Relaxed structures: HgZn2S3

Films of HgZn2S3 were cut with (010) or (110) faces. Each has the bulk's composition, and bare surfaces. Indices refer to the conventional cell of the ordered crystal (Cmc21). The in-plane lattice was held at the bulk's, and all atoms relaxed.

HgZn2S3 (Cmc21), relaxed in HSE06:
{"group": "Cmc2_1", "cell": {"a": 3.929, "b": 20.698, "c": 6.433}, "sites": [["Hg", "4a", 0, 0.2168, 0.5027], ["S", "4a", 0, 0.1013, 0.6319], ["S", "4a", 0, 0.2129, 0.1081], ["S", "4a", 0, 0.445, 0.6311], ["Zn", "4a", 0, 0.1052, 0.0002], ["Zn", "4a", 0, 0.4485, 0.001]]}

HgZn2S3 (Cmc21), relaxed in PBEsol:
{"group": "Cmc2_1", "cell": {"a": 3.876, "b": 20.498, "c": 6.36}, "sites": [["Hg", "4a", 0, 0.2162, 0.5032], ["S", "4a", 0, 0.1005, 0.6326], ["S", "4a", 0, 0.212, 0.1068], ["S", "4a", 0, 0.445, 0.6317], ["Zn", "4a", 0, 0.1046, 0], ["Zn", "4a", 0, 0.4488, 0.0006]]}

HgZn2S3 (Cmc21), relaxed in r2SCAN:
{"group": "Cmc2_1", "cell": {"a": 3.898, "b": 20.693, "c": 6.399}, "sites": [["Hg", "4a", 0, 0.216, 0.504], ["S", "4a", 0, 0.1003, 0.6326], ["S", "4a", 0, 0.2115, 0.106], ["S", "4a", 0, 0.4452, 0.6316], ["Zn", "4a", 0, 0.1045, 0.0002], ["Zn", "4a", 0, 0.449, 0.0006]]}

HgZn2S3 (Cmc21), relaxed in r2SCAN+D4:
{"group": "Cmc2_1", "cell": {"a": 3.881, "b": 20.624, "c": 6.373}, "sites": [["Hg", "4a", 0, 0.2157, 0.5042], ["S", "4a", 0, 0.1001, 0.6327], ["S", "4a", 0, 0.2115, 0.1057], ["S", "4a", 0, 0.4452, 0.6317], ["Zn", "4a", 0, 0.1045, 0.0003], ["Zn", "4a", 0, 0.449, 0.0004]]}

The (010) surface of HgZn2S3 (Cmc21), 10.2 Å film, relaxed in HSE06:
12
Lattice="6.4333 0 0 0 3.9284 0 0 0 21.1511" pbc="T T F"
S 4.04 1.964 6.43
Zn 6.185 1.964 7.021
Zn 3.315 0 7.449
S 0.891 0 7.513
S 3.981 0 9.754
Hg 0.083 0 9.987
Hg 3.3 1.964 11.164
S 0.764 1.964 11.397
S 4.108 1.964 13.639
Zn 0.098 1.964 13.702
Zn 2.968 0 14.131
S 0.824 0 14.721

The (010) surface of HgZn2S3 (Cmc21), 10.2 Å film, relaxed in PBEsol:
12
Lattice="6.36 0 0 0 3.8758 0 0 0 21.1511" pbc="T T F"
S 3.99 1.938 6.461
Zn 6.105 1.938 7.087
S 0.898 0 7.52
Zn 3.283 0 7.49
S 3.924 0 9.753
Hg 0.085 0 9.961
Hg 3.265 1.938 11.19
S 0.744 1.938 11.398
S 4.078 1.938 13.631
Zn 0.103 1.938 13.661
Zn 2.925 0 14.064
S 0.81 0 14.69

The (010) surface of HgZn2S3 (Cmc21), 10.2 Å film, relaxed in r2SCAN:
12
Lattice="6.3988 0 0 0 3.8982 0 0 0 21.1511" pbc="T T F"
S 4.019 1.949 6.427
Zn 6.146 1.949 7.034
Zn 3.298 0 7.447
S 0.895 0 7.485
S 3.946 0 9.731
Hg 0.092 0 9.962
Hg 3.292 1.949 11.189
S 0.747 1.949 11.42
Zn 0.098 1.949 13.704
S 4.095 1.949 13.666
Zn 2.946 0 14.117
S 0.82 0 14.724

The (010) surface of HgZn2S3 (Cmc21), 10.2 Å film, relaxed in r2SCAN+D4:
12
Lattice="6.3734 0 0 0 3.8811 0 0 0 21.1511" pbc="T T F"
S 3.999 1.941 6.422
Zn 6.119 1.941 7.042
S 0.893 0 7.496
Zn 3.285 0 7.451
S 3.931 0 9.726
Hg 0.096 0 9.964
Hg 3.283 1.941 11.187
S 0.744 1.941 11.426
Zn 0.098 1.941 13.7
S 4.08 1.941 13.655
Zn 2.932 0 14.109
S 0.812 0 14.729

The (110) surface of HgZn2S3 (Cmc21), 7.6 Å film, relaxed in HSE06:
24
Lattice="6.4333 0 0 0 10.5345 0 0 0 19.8511" pbc="T T F"
S 0.917 2.013 6.417
S 3.914 4.458 6.581
Zn 3.042 2.417 7.043
Hg 6.252 4.036 7.238
S 0.911 9.028 7.728
Zn 0.152 0.645 8.124
S 4.155 0.799 8.278
Zn 3.038 9.323 8.356
Hg 3.221 5.447 8.757
S 0.712 5.392 9.145
Zn 0.098 7.64 9.368
S 4.145 7.701 9.542
S 0.929 1.379 10.309
Zn 3.315 1.441 10.483
S 3.928 3.688 10.706
Hg 0.005 3.633 11.094
Zn 6.255 10.292 11.495
S 0.939 8.281 11.573
Zn 3.368 8.435 11.727
S 4.128 0.052 12.123
Hg 3.035 5.044 12.613
Zn 6.258 6.663 12.808
S 0.698 4.623 13.27
S 4.134 7.067 13.434

The (110) surface of HgZn2S3 (Cmc21), 7.6 Å film, relaxed in PBEsol:
24
Lattice="6.36 0 0 0 10.4307 0 0 0 19.8511" pbc="T T F"
S 0.91 1.965 6.453
S 3.851 4.416 6.597
Zn 3.002 2.4 7.104
Hg 6.171 3.974 7.275
S 0.897 8.939 7.743
Zn 0.158 0.64 8.173
S 4.122 0.789 8.297
Zn 2.994 9.241 8.399
Hg 3.203 5.36 8.804
S 0.694 5.359 9.151
Zn 0.102 7.587 9.393
S 4.107 7.625 9.543
S 0.927 1.366 10.309
Zn 3.282 1.403 10.458
S 3.874 3.632 10.7
Hg 0.023 3.631 11.047
Zn 6.174 10.18 11.452
S 0.942 8.201 11.554
Zn 3.338 8.351 11.678
S 4.077 0.052 12.108
Hg 2.991 5.016 12.576
Zn 6.182 6.591 12.747
S 0.671 4.575 13.254
S 4.09 7.026 13.398

The (110) surface of HgZn2S3 (Cmc21), 7.6 Å film, relaxed in r2SCAN:
24
Lattice="6.3988 0 0 0 10.5278 0 0 0 19.8511" pbc="T T F"
S 0.902 2.03 6.47
S 3.921 4.421 6.543
Zn 3.022 2.422 7.081
Hg 6.243 4.061 7.38
S 0.902 9.035 7.743
Zn 0.146 0.65 8.147
S 4.137 0.794 8.272
Zn 3.014 9.338 8.371
Hg 3.164 5.533 8.618
S 0.716 5.429 9.253
Zn 0.1 7.663 9.385
S 4.127 7.722 9.529
S 0.928 1.353 10.322
Zn 3.299 1.411 10.467
S 3.916 3.645 10.598
Hg 6.363 3.542 11.233
Zn 6.213 10.264 11.48
S 0.938 8.281 11.579
Zn 3.346 8.425 11.704
S 4.101 0.04 12.108
Hg 3.044 5.013 12.471
Zn 6.221 6.652 12.77
S 0.721 4.654 13.308
S 4.102 7.044 13.381

The (110) surface of HgZn2S3 (Cmc21), 7.6 Å film, relaxed in r2SCAN+D4:
24
Lattice="6.3734 0 0 0 10.4926 0 0 0 19.8511" pbc="T T F"
S 0.897 2.02 6.468
S 3.902 4.419 6.548
Zn 3.01 2.42 7.084
Hg 6.22 4.047 7.386
S 0.894 8.992 7.736
Zn 0.145 0.64 8.143
S 4.121 0.791 8.274
Zn 2.999 9.304 8.37
Hg 3.161 5.513 8.635
S 0.713 5.409 9.261
Zn 0.1 7.638 9.39
S 4.111 7.701 9.541
S 0.924 1.343 10.31
Zn 3.287 1.406 10.461
S 3.9 3.635 10.59
Hg 6.348 3.531 11.216
Zn 6.186 10.233 11.481
S 0.934 8.253 11.577
Zn 3.331 8.404 11.708
S 4.081 0.052 12.115
Hg 3.034 4.997 12.465
Zn 6.197 6.624 12.767
S 0.715 4.625 13.303
S 4.083 7.024 13.383
